Tetragonal BaPt2B2 from first principles

BaPt2B2 was modelled from BaIr2B2 (I4/mmm) by replacing Ir by Pt.

We optimised the atoms and lattice with plane-wave r2SCAN in VASP, keeping the symmetry. We then ran the hybrid HSE06 (VASP) and RPA@r2SCAN (VASP) on the result. For comparison we relaxed it with PBEsol (GPAW).

Computing times, on virtual CPUs of a shared AMD EPYC server
Method | k-points | One run
r2SCAN (VASP) | 9×9×9 | not given
r2SCAN (GPAW) | 9×9×9 | 5 min on 8 CPUs
PBEsol (GPAW) | 9×9×9 | 2.6 min on 2 CPUs
MS2 (VASP) | 9×9×9 | not given
MS-PBEl (VASP) | 9×9×9 | not given
HSE06 (VASP) | 8×8×8 | not given
HSEsol (VASP) | 8×8×8 | not given
RPA@r2SCAN (VASP) | n/a | not given
One run is the wall time to compute the 5-atom cell from scratch, at fixed geometry with those k-points, plus any analysis of its bands, orbitals and charges, which differs between methods. HSE06 (VASP) takes its exact exchange from every second k-point along each axis. HSEsol (VASP) takes its exact exchange from every second k-point along each axis. The RPA's time for a cell covers about twenty starts of its program, on the primitive cell and several k-meshes, which count as one run.

The RPA's numerical error is about 5 meV per atom in a crystal with a clear gap and 15 in one without, or at times three times that, so it doesn't resolve smaller differences. HSE06 tends to make a metal's bands too wide and its moments too large, so a GGA is often nearer to measurement. The density of states is a broadened average over interpolated bands, and can be 20% or more from the value at the Fermi level itself.

{"space_group": "I4/mmm (No. 139)", "abc_angstrom": [3.819, 3.819, 12.175], "angles": [90, 90, 90], "sites": [["B", "4e", 0, 0, 0.3389], ["Ba", "2a", 0, 0, 0], ["Pt", "4d", 0, 0.5, 0.25]]}

Formation energy (eV/atom): r2SCAN gives −0.429, PBEsol gives −0.329, RPA@r2SCAN gives −0.352
Volume per atom (Å³): r2SCAN gives 17.76, PBEsol gives 17.28
Density of states at E_F (states/eV per atom): r2SCAN gives 0.27, HSE06 gives 0.20, PBEsol gives 0.28

It has no band gap in r2SCAN. It has none in HSE06 or HSEsol either.

At 0 K, the machine-learned potential PET-OMat-S finds no imaginary vibration in a supercell of 40 atoms.